Relaxed structures: NbWS3Te

The amount of Fe in NbWS3Te was varied, by putting it in place of one W atom (6-fold site) in cells of 48 and 24 atoms. In each cell the atoms and the lattice relaxed.

NbWS3Te (Pmm2), relaxed in r2SCAN+rVV10:
{"group": "Pmm2", "cell": {"a": 3.352, "b": 12.868, "c": 5.793}, "sites": [["Nb", "1a", 0, 0, 0.1693], ["Nb", "1d", 0.5, 0.5, 0.3099], ["S", "2g", 0, 0.1165, 0.8244], ["S", "2g", 0, 0.3767, 0.1681], ["S", "2h", 0.5, 0.1194, 0.3367], ["Te", "2h", 0.5, 0.3569, 0.6712], ["W", "1b", 0, 0.5, 0.8599], ["W", "1c", 0.5, 0, 0.6602]]}

NbWS3Te (Pmm2), relaxed in rVV10:
{"group": "Pmm2", "cell": {"a": 3.393, "b": 12.921, "c": 5.861}, "sites": [["Nb", "1a", 0, 0, 0.1693], ["Nb", "1d", 0.5, 0.5, 0.3107], ["S", "2g", 0, 0.1176, 0.825], ["S", "2g", 0, 0.3756, 0.1684], ["S", "2h", 0.5, 0.1206, 0.3362], ["Te", "2h", 0.5, 0.3544, 0.6708], ["W", "1b", 0, 0.5, 0.859], ["W", "1c", 0.5, 0, 0.6602]]}

Fe substituting for W (6-fold site) in NbWS3Te (Pmm2), 12.5% Fe, relaxed in r2SCAN+rVV10:
{"group": "Amm2", "cell": {"a": 12.882, "b": 13.379, "c": 11.54}, "sites": [["Fe", "2a", 0, 0, 0.7976], ["Nb", "2b", 0.5, 0, 0.4685], ["Nb", "2b", 0.5, 0, 0.9681], ["Nb", "4d", 0, 0.1245, 0.0435], ["Nb", "4d", 0, 0.1255, 0.5436], ["Nb", "4e", 0.5, 0.25, 0.968], ["S", "4c", 0.1152, 0, 0.9531], ["S", "4c", 0.1197, 0, 0.4606], ["S", "8f", 0.1119, 0.122, 0.7179], ["S", "8f", 0.1179, 0.1237, 0.2136], ["S", "8f", 0.1198, 0.2496, 0.957], ["S", "8f", 0.3766, 0.125, 0.539], ["S", "8f", 0.3767, 0.125, 0.0391], ["Te", "4c", 0.3569, 0, 0.7878], ["Te", "4c", 0.3572, 0, 0.2878], ["Te", "8f", 0.3568, 0.2498, 0.7875], ["W", "2a", 0, 0, 0.2961], ["W", "4d", 0, 0.247, 0.2953], ["W", "4e", 0.5, 0.1248, 0.6934], ["W", "4e", 0.5, 0.1252, 0.1935]]}

Fe substituting for W (6-fold site) in NbWS3Te (Pmm2), 12.5% Fe, relaxed in rVV10 (doubtful: the cells may differ in a second way, such as a distortion that only some of them made, so their differences needn't come from the stated change):
{"group": "Amm2", "cell": {"a": 13.04, "b": 13.514, "c": 11.58}, "sites": [["Fe", "2a", 0, 0, 0.7968], ["Nb", "2b", 0.5, 0, 0.4632], ["Nb", "2b", 0.5, 0, 0.96], ["Nb", "4d", 0, 0.1244, 0.0417], ["Nb", "4d", 0, 0.1252, 0.5425], ["Nb", "4e", 0.5, 0.2497, 0.9614], ["S", "4c", 0.116, 0, 0.9523], ["S", "4c", 0.1204, 0, 0.4599], ["S", "8f", 0.1125, 0.1221, 0.7168], ["S", "8f", 0.1184, 0.1237, 0.2119], ["S", "8f", 0.1204, 0.2499, 0.9567], ["S", "8f", 0.3791, 0.1252, 0.541], ["S", "8f", 0.3792, 0.1249, 0.0405], ["Te", "4c", 0.3501, 0, 0.7881], ["Te", "4c", 0.352, 0, 0.2884], ["Te", "8f", 0.3507, 0.2497, 0.788], ["W", "2a", 0, 0, 0.295], ["W", "4d", 0, 0.247, 0.2945], ["W", "4e", 0.5, 0.1245, 0.7023], ["W", "4e", 0.5, 0.1257, 0.2015]]}

Fe substituting for W (6-fold site) in NbWS3Te (Pmm2), 25% Fe, relaxed in r2SCAN+rVV10:
{"group": "Amm2", "cell": {"a": 12.916, "b": 6.681, "c": 11.515}, "sites": [["Fe", "2a", 0, 0, 0.9268], ["Nb", "2b", 0.5, 0, 0.0888], ["Nb", "2b", 0.5, 0, 0.5876], ["Nb", "4d", 0, 0.2447, 0.1739], ["S", "4c", 0.1169, 0, 0.0832], ["S", "4c", 0.1195, 0, 0.5866], ["S", "8f", 0.1129, 0.2425, 0.8465], ["S", "8f", 0.377, 0.2497, 0.6596], ["Te", "4c", 0.3566, 0, 0.4079], ["Te", "4c", 0.3575, 0, 0.9085], ["W", "2a", 0, 0, 0.423], ["W", "4e", 0.5, 0.25, 0.8144]]}

Fe substituting for W (6-fold site) in NbWS3Te (Pmm2), 25% Fe, relaxed in rVV10:
{"group": "Amm2", "cell": {"a": 12.917, "b": 6.769, "c": 11.649}, "sites": [["Fe", "2a", 0, 0, 0.9282], ["Nb", "2b", 0.5, 0, 0.087], ["Nb", "2b", 0.5, 0, 0.5855], ["Nb", "4d", 0, 0.2452, 0.1749], ["S", "4c", 0.1186, 0, 0.085], ["S", "4c", 0.1213, 0, 0.5887], ["S", "8f", 0.1145, 0.2433, 0.8476], ["S", "8f", 0.3755, 0.2497, 0.658], ["Te", "4c", 0.3532, 0, 0.4065], ["Te", "4c", 0.3547, 0, 0.9073], ["W", "2a", 0, 0, 0.4251], ["W", "4e", 0.5, 0.2496, 0.3136]]}
